Hexagonal Gd2Cu9Fe3Sb7 from first principles

The starting structure is that of La2Cu9Mn3As7 (P-6), with La replaced by Gd, As replaced by Sb, and Mn replaced by Fe.

VASP relaxed the atoms and the lattice in PBE+U, with PBE PAW potentials (Fe_pv, Cu, Sb, Gd), a 520 eV cutoff, Gaussian smearing of 0.1 eV, U = 6 eV on Gd f and 3×3×6 k-points along the computed cell's own vectors. The spins are collinear and spin–orbit coupling is left out, so no moment has an orbital part. An atom's moment is the part within a sphere round it, so the atoms' moments needn't add up to the cell's. In a test, such moments on V to Ni lay typically 0.2 to 0.4 μB from measured ordered moments. In a test, a search of spin orders like the one below ended with antiparallel spins for three in four known antiferromagnets, and with parallel ones for seven in eight ferromagnets.

Computing times, on virtual CPUs of a shared Intel Xeon server
Method | k-points | Work | Runs | Total CPU time
PBE+U (VASP) | 3×3×6 | 1 cell of 21 atoms, relaxed | 9 | 25 h
A total includes any relaxation, mostly from another method's geometry, and further runs for band edges, spin states, other properties or references, whose cells and meshes can differ.

The atoms moved far, or the cell changed much in shape, as it relaxed. So its bonds may not be those of the starting structure. The PBE+U formation energy is against the pure elements, each relaxed by the same method, and has no fitted corrections. In a test on known compounds, such values lay typically 0.05 eV per atom from measured enthalpies, and over 0.18 in one case of ten. It doesn't show whether the crystal is stable against other compounds.

The crystal is hexagonal (P-6). Its 21-atom cell in JSON:
{"lattice_angstrom": [[10.2097, 0.0, 0.0], [-5.1049, 8.8419, 0.0], [0.0, 0.0, 4.2099]], "species": ["Fe", "Fe", "Fe", "Cu", "Cu", "Cu", "Cu", "Cu", "Cu", "Cu", "Cu", "Cu", "Sb", "Sb", "Sb", "Sb", "Sb", "Sb", "Sb", "Gd", "Gd"], "fractional": [[0.4098, 0.8401, 0.5], [0.1599, 0.5697, 0.5], [0.4303, 0.5902, 0.5], [0.3572, 0.1518, 0.0], [0.8482, 0.2054, 0.0], [0.7946, 0.6428, 0.0], [0.6373, 0.848, 0.0], [0.152, 0.7893, 0.0], [0.2107, 0.3627, 0.0], [0.7276, 0.0376, 0.5], [0.9624, 0.69, 0.5], [0.31, 0.2724, 0.5], [0.5557, 0.0528, 0.0], [0.9472, 0.5029, 0.0], [0.4971, 0.4443, 0.0], [0.7424, 0.7743, 0.5], [0.2257, 0.9681, 0.5], [0.0319, 0.2576, 0.5], [0.3333, 0.6667, 0.0], [0.0, 0.0, 0.0], [0.6667, 0.3333, 0.5]]}

Spin moments in μB, in the same order of atoms:
PBE+U: 2.34 2.34 2.34 0.00 0.00 0.00 0.00 0.00 0.00 0.00 0.00 0.00 −0.03 −0.03 −0.03 −0.02 −0.02 −0.02 −0.04 6.93 6.96

Property | Method and value
Net spin moment of the 21-atom cell | PBE+U gives 21.37 μB
Formation energy | PBE+U gives −0.062 eV/atom
Volume | PBE+U gives 18.10 Å³ per atom

In PBE+U the state given has parallel spins, and no gap or one of under 0.1 eV. Its spins started with sizes of 3 μB on Fe and 7 μB on Gd. The crystal was first relaxed from a start with the spin of Gd opposed to those of the 3d metals, and two other patterns of signs were then tried at that geometry. The lower lay 7 meV per atom of Fe or Gd below the first state, so it was relaxed in its turn and is the one given. The first had antiparallel spins that don't cancel, with a net moment of 7.36 μB for this cell. So small a difference leaves the true order open. The relaxation kept the symmetry of the atoms and their starting spins. Any distortions of under 0.02 Å were then averaged out.